Relaxed structures: PdIn2

One point defect at a time was put into PdIn2: In vacancy; Pd interstitial; N interstitial. The perfect cell has 24 atoms. Its lattice was held, and the atoms relaxed.

A neutral In vacancy in PdIn2 (I4/mcm), 24-atom cell, relaxed in r2SCAN:
{"group": "Imm2", "cell": {"a": 9.285, "b": 11.429, "c": 9.285}, "sites": [["In", "2a", 0, 0, 0.6777], ["In", "2b", 0, 0.5, 0.3119], ["In", "2b", 0, 0.5, 0.6504], ["In", "4c", 0.1713, 0, 0.0075], ["In", "4c", 0.1729, 0.5, 0.9948], ["In", "4d", 0, 0.2324, 0.1833], ["In", "4d", 0, 0.247, 0.8417], ["In", "8e", 0.1663, 0.2437, 0.4967], ["Pd", "8e", 0.2353, 0.3729, 0.7461], ["Pd", "8e", 0.2491, 0.1246, 0.75]]}

A neutral In vacancy in PdIn2 (I4/mcm), 24-atom cell, relaxed in PBEsol:
{"group": "Imm2", "cell": {"a": 9.247, "b": 11.249, "c": 9.247}, "sites": [["In", "2a", 0, 0, 0.319], ["In", "2a", 0, 0, 0.6533], ["In", "2b", 0, 0.5, 0.6705], ["In", "4c", 0.1696, 0.5, 0.0062], ["In", "4c", 0.1696, 0, 0.9955], ["In", "4d", 0, 0.253, 0.8416], ["In", "4d", 0, 0.2671, 0.1804], ["In", "8e", 0.1648, 0.2556, 0.4972], ["Pd", "8e", 0.2375, 0.1267, 0.7468], ["Pd", "8e", 0.25, 0.1246, 0.2499]]}

A neutral Pd interstitial in PdIn2 (I4/mcm), 24-atom cell, relaxed in r2SCAN:
{"group": "Imm2", "cell": {"a": 9.285, "b": 11.429, "c": 9.285}, "sites": [["In", "2a", 0, 0, 0.2862], ["In", "2a", 0, 0, 0.5947], ["In", "2b", 0, 0.5, 0.3243], ["In", "2b", 0, 0.5, 0.7057], ["In", "4c", 0.1638, 0.5, 0.0103], ["In", "4c", 0.2331, 0, 0.0178], ["In", "4d", 0, 0.2402, 0.8473], ["In", "4d", 0, 0.2499, 0.1748], ["In", "8e", 0.1641, 0.2446, 0.5095], ["Pd", "2a", 0, 0, 0.8679], ["Pd", "8e", 0.2435, 0.3715, 0.7636], ["Pd", "8e", 0.2469, 0.3751, 0.2571]]}

A neutral Pd interstitial in PdIn2 (I4/mcm), 24-atom cell, relaxed in PBEsol:
{"group": "Imm2", "cell": {"a": 9.247, "b": 11.249, "c": 9.247}, "sites": [["In", "2a", 0, 0, 0.2853], ["In", "2a", 0, 0, 0.589], ["In", "2b", 0, 0.5, 0.3351], ["In", "2b", 0, 0.5, 0.6966], ["In", "4c", 0.1614, 0.5, 0.0109], ["In", "4c", 0.2245, 0, 0.0196], ["In", "4d", 0, 0.2422, 0.8471], ["In", "4d", 0, 0.2523, 0.174], ["In", "8e", 0.1634, 0.2454, 0.5101], ["Pd", "2a", 0, 0, 0.8606], ["Pd", "8e", 0.2441, 0.3718, 0.7646], ["Pd", "8e", 0.2472, 0.3755, 0.2579]]}

A neutral N interstitial in PdIn2 (I4/mcm), 24-atom cell, relaxed in r2SCAN:
{"group": "I-4m2", "cell": {"a": 9.285, "c": 11.429}, "sites": [["In", "8i", 0, 0.1613, 0.8783], ["In", "8i", 0, 0.1675, 0.3732], ["In", "8i", 0, 0.3178, 0.6281], ["In", "8i", 0, 0.3369, 0.1198], ["N", "2d", 0, 0.5, 0.75], ["Pd", "8g", 0.2492, 0.2492, 0.5], ["Pd", "8h", 0.2436, 0.2564, 0.25]]}

A neutral N interstitial in PdIn2 (I4/mcm), 24-atom cell, relaxed in PBEsol:
{"group": "I-4m2", "cell": {"a": 9.247, "c": 11.249}, "sites": [["In", "8i", 0, 0.161, 0.8775], ["In", "8i", 0, 0.1651, 0.3728], ["In", "8i", 0, 0.3195, 0.6254], ["In", "8i", 0, 0.338, 0.1209], ["N", "2d", 0, 0.5, 0.75], ["Pd", "8g", 0.2496, 0.2496, 0.5], ["Pd", "8h", 0.2448, 0.2552, 0.25]]}
